Relaxed structures: MgBr2

Sheets with different numbers of (0001) layers were taken from layered MgBr2, stacked as in the bulk. Each sheet stands free in vacuum, and its atoms and in-plane lattice relaxed.

A sheet of MgBr2 (P-3m1), 3 layers, relaxed in PBE+D3(BJ) (VASP):
9
Lattice="3.8143 0 0 -1.9072 3.3033 0 0 0 28.544" pbc="T T F"
Br 0 2.202 6.487
Mg 0 0 8.003
Br 1.907 1.101 9.514
Br 0 2.202 12.762
Mg 0 0 14.272
Br 1.907 1.101 15.782
Br 0 2.202 19.03
Mg 0 0 20.541
Br 1.907 1.101 22.057
